Trigonal Ni4Ag5Sn3 from first principles

This crystal was built from Ni4Cu5Sn3 (P3m1; itself made from Cu3Sn by substitution) by replacing Cu by Ag.

PBEsol: plane-wave DFT (VASP), gave the structure
SevenNet-0: machine-learned potential, relaxed for itself

Computing times, on virtual CPUs of a shared server
Method | k-points | One run
PBEsol (VASP) | 9×9×3 | 2.1 min on 4 CPUs
SevenNet-0 | n/a | under 1 s on 1 CPU
One run is the wall time to compute the 12-atom cell from scratch, at fixed geometry with those k-points, plus any analysis of its bands, orbitals and charges, which differs between methods.

A machine-learned potential finds that this structure, once disturbed, distorts and gains at least 22 meV per atom. The density of states is a broadened average over interpolated bands, and can be 20% or more from the value at the Fermi level itself. The properties listed below are for a state with no moment on Ni. A review of the runs doubts the density of states, as the average over energy may be far from the value at the Fermi level itself, and can even change the other way.

The crystal is trigonal (P3m1). Its primitive cell in POSCAR format:
Ni4Ag5Sn3
1.0
4.4184 0 0
-2.2092 3.8265 0
0 0 11.0677
Ni Ag Sn
4 5 3
Direct
0.6667 0.3333 0.3863
0.3333 0.6667 0.5979
0.6667 0.3333 0.1561
0.3333 0.6667 0.1028
0.3333 0.6667 0.8423
0 0 0.75
0.6667 0.3333 0.9153
0 0 0.4987
0 0 0.2533
0 0 0.0183
0.6667 0.3333 0.6301
0.3333 0.6667 0.3488

At 0 K, SevenNet-0 finds a vibration that is very soft or unstable.

Property | PBEsol | SevenNet-0
Formation energy (eV/atom) | 0.010 | 0.038
Volume per atom (Å³) | 15.59 | 16.57
Density of states within 0.4 eV of E_F (states/eV per atom) | 0.53 | n/a

It has no band gap in PBEsol, and the states at the Fermi level are mainly Ni d. Local-orbital vdW-DF2 in the program SIESTA disagrees on the volume per atom, giving 18.84 Å³.